KLu2FeO6 (R-3)

This crystal was derived from LiLa2FeO6 (R-3) by replacing Li by K, then replacing La by Lu.

Structure relaxed by PBEsol in our DFT code. Also run on that structure: the hybrid HSE06 (VASP) and rev-vdW-DF2+U (VASP; U = 5.3 eV on Fe d).

Computing times, on virtual CPUs of a shared Intel Xeon server
Method | k-points | One run
PBEsol (our DFT code) | 5×5×5 | 90 s on 2 CPUs
rev-vdW-DF2+U (VASP) | 5×5×5 | not given
r2SCAN (our DFT code) | 5×5×5 | 2.1 min on 2 CPUs
TASK (VASP) | 5×5×5 | not given
TPSSh (VASP) | 3×3×3 | not given
HSE06 (VASP) | 3×3×3 | not given
One run is the wall time to compute the 10-atom cell from scratch, at fixed geometry with those k-points, plus any analysis of its bands, orbitals and charges, which differs between methods.

Bulk KLu2FeO6 was computed with parallel spins. At its relaxed geometry under PBEsol, the lower of two antiparallel starts ends within 15 meV per magnetic atom, so the true order is left open.

The crystal is trigonal (R-3). Its primitive cell in extended XYZ format, in Å:
10
Lattice="2.9066 1.6781 4.6281 -2.9066 1.6781 4.6281 0 -3.3563 4.6281" pbc="T T T"
K 0 0 0
O -0.521 -1.386 8.058
O 0.521 1.386 5.827
O 1.461 0.242 8.058
O -1.461 -0.242 5.827
O -0.94 1.145 8.058
O 0.94 -1.145 5.827
Fe 0 0 6.942
Lu 0 0 4.098
Lu 0 0 9.787

Property | Method and value
Band gap (eV) | PBEsol gives 0.78, HSE06 gives 2.54, rev-vdW-DF2+U gives 0.96
Formation energy (eV/atom) | PBEsol gives −2.344
Spin moment per atom (μB) | PBEsol gives 0.30, HSE06 gives 0.30, rev-vdW-DF2+U gives 0.30
Volume per atom (Å³) | PBEsol gives 13.54
Bulk modulus (GPa) | PBEsol gives 82
Harmonic-mean hole mass (m_e) | PBEsol gives 2.45

In PBEsol the valence edge is mainly O p; the conduction edge is mainly Fe d. In VASP, PBEsol gives a band gap of 0.69 eV. PBEsol+DMFT in the program w2dynamics has no result, as its Monte Carlo chains stayed in different states.

At 0 K, PBEsol finds no imaginary vibration at the zone centre.